Eu2ZnO3 (C2/c)

The starting structure is that of Ba2ZnO3 (C2/c), with Ba replaced by Eu.

VASP relaxed the atoms and the lattice in PBE+U, with PBE PAW potentials (O, Zn, Eu), a 520 eV cutoff, Gaussian smearing of 0.05 eV, U = 6 eV on Eu f and 5×5×2 k-points along the computed cell's own vectors. The spins are collinear and spin–orbit coupling is left out, so no moment has an orbital part. An atom's moment is the part within a sphere round it, so the atoms' moments needn't add up to the cell's. In a test, a search of spin orders like the one below ended with antiparallel spins for three in four known antiferromagnets, and with parallel ones for seven in eight ferromagnets.

Computing times, on virtual CPUs of a shared server
Method | k-points | Work | Runs | Total CPU time
PBE+U (VASP) | 5×5×2 | 1 cell of 24 atoms, relaxed | 6 | 58 h
A total includes any relaxation, mostly from another method's geometry, and further runs for band edges, spin states, other properties or references, whose cells and meshes can differ.

A machine-learned potential finds that the relaxed structure, once disturbed, distorts and gains about 7 meV per atom or more. The PBE+U formation energy is against the pure elements, each relaxed by the same method. It includes the fitted corrections of Wang et al. (2021) that the Materials Project uses: −0.687 eV for each O. In a test on known compounds, such values lay typically 0.05 eV per atom from measured enthalpies, and over 0.18 in one case of ten. It doesn't show whether the crystal is stable against other compounds.

The crystal is monoclinic (C2/c). Its 24-atom cell in JSON:
{"lattice_angstrom": [[2.8808, -5.4845, -0.009], [2.8808, 5.4845, -0.009], [-0.7494, 0.0, 11.8944]], "species": ["O", "O", "O", "O", "O", "O", "O", "O", "O", "O", "O", "O", "Zn", "Zn", "Zn", "Zn", "Eu", "Eu", "Eu", "Eu", "Eu", "Eu", "Eu", "Eu"], "fractional": [[0.691, 0.8941, 0.9717], [0.1059, 0.309, 0.5283], [0.309, 0.1059, 0.0283], [0.8941, 0.691, 0.4717], [0.0193, 0.9807, 0.75], [0.9807, 0.0193, 0.25], [0.3905, 0.6095, 0.75], [0.4837, 0.8402, 0.3727], [0.8402, 0.4837, 0.8727], [0.5163, 0.1598, 0.6273], [0.1598, 0.5163, 0.1273], [0.6095, 0.3905, 0.25], [0.2835, 0.2761, 0.6621], [0.7165, 0.7239, 0.3379], [0.7239, 0.7165, 0.8379], [0.2761, 0.2835, 0.1621], [0.5566, 0.9719, 0.1512], [0.9719, 0.5566, 0.6512], [0.4434, 0.0281, 0.8488], [0.0281, 0.4434, 0.3488], [0.1194, 0.3301, 0.9249], [0.6699, 0.8806, 0.5751], [0.8806, 0.6699, 0.0751], [0.3301, 0.1194, 0.4249]]}

Spin moments in μB, in the same order of atoms:
PBE+U: −0.05 −0.05 −0.05 −0.05 −0.03 −0.03 −0.03 −0.05 −0.05 −0.05 −0.05 −0.03 0.00 0.00 0.00 0.00 6.73 6.73 6.73 6.73 6.73 6.73 6.73 6.73

Property | Method and value
Net spin moment of the 24-atom cell | PBE+U gives 56.00 μB
Formation energy | PBE+U gives −2.615 eV/atom
Volume | PBE+U gives 15.66 Å³ per atom

In PBE+U the state given has parallel spins, and a gap at the computed k-points. Its spins started with sizes of 7 μB on Eu. The crystal was first relaxed from a start with parallel spins, and two other patterns of signs were then tried at that geometry. The first state is the one given. The nearest other had antiparallel spins that cancel, and lay 8 meV per atom of Eu above it. So small a difference leaves the true order open. The relaxation kept the symmetry of the atoms and their starting spins. Any distortions of under 0.02 Å were then averaged out.